Tetragonal Ca3ZnSn2 from first principles

This crystal was built from Ca3AuSn2 (P4/mmm) by replacing Au by Zn.

The geometry is from r2SCAN (500 eV cutoff) under symmetry constraints. Values from the hybrid HSE06 follow a separate relaxation.

Computing times, on virtual CPUs of a shared AMD EPYC server
Method | k-points | One run
r2SCAN | 11×11×3 | 50 s on 1 CPU
r2SCAN+SOC | 11×11×3 | 89 s on 1 CPU
HSE06 | 9×9×3 | 42 s on 4 CPUs
One run is the wall time to compute the 6-atom cell from scratch, at fixed geometry with those k-points, plus any analysis of its bands, orbitals and charges, which differs between methods.

The plasma energy is the unscreened one, from the bands' slopes on the Fermi surface, which was sampled on a fine grid of its own, and not on the k-mesh. It is not the plasmon's energy, which is shifted by transitions between bands. Among metals that have been measured, Drude fits to optical data mostly come within 10% of such values for simple and noble metals. They are up to about 40% lower for transition metals and their compounds, and lower still for strongly correlated ones. The mean over directions is a root mean square, and can be far from the value in any one direction: here the values in the basal plane and along c differ by a factor of up to 2.7. The product ρλ of resistivity and mean free path follows from the Fermi surface alone, which was sampled on a fine grid of its own, and not on the k-mesh. It assumes one mean free path λ for all electrons, and gives neither ρ nor λ by itself. The smaller it is, the less resistivity a thin film's or wire's surfaces add. As a guide to real films it is rough: among metals that have been measured, fits to resistivity against thickness match it for some, and are larger for most, at times tenfold. The mean over directions is a harmonic one, and can be far from the value in any one direction: here the values in the basal plane and along c differ by a factor of up to 4.7. HSE06 tends to make a metal's bands too wide and its moments too large, so a GGA is often nearer to measurement.

Formation energy (eV/atom): r2SCAN gives −0.544, HSE06 gives −0.491
Volume per atom (Å³): r2SCAN gives 26.85, HSE06 gives 27.24
Drude plasma energy (mean over directions), in eV: r2SCAN gives 5.08
Resistivity times mean free path, ρλ (mean over directions), in 10⁻¹⁶ Ω m²: r2SCAN gives 17.4

It has no band gap in r2SCAN. It has none in HSE06 either.

At 0 K, PBEsol in a DFT program finds an imaginary vibration in a supercell of 192 atoms, which may only come from too few k-points, though HSE06 finds no imaginary vibration at the zone centre.

data_Ca3ZnSn2
_symmetry_space_group_name_H-M 'P4/mmm'
_symmetry_Int_Tables_number 123
_cell_length_a 3.683
_cell_length_b 3.683
_cell_length_c 11.876
_cell_angle_alpha 90
_cell_angle_beta 90
_cell_angle_gamma 90
loop_
_atom_site_label
_atom_site_fract_x
_atom_site_fract_y
_atom_site_fract_z
Ca1 0 0 0
Ca2 0 0 0.3478
Sn1 0.5 0.5 0.1799
Zn1 0.5 0.5 0.5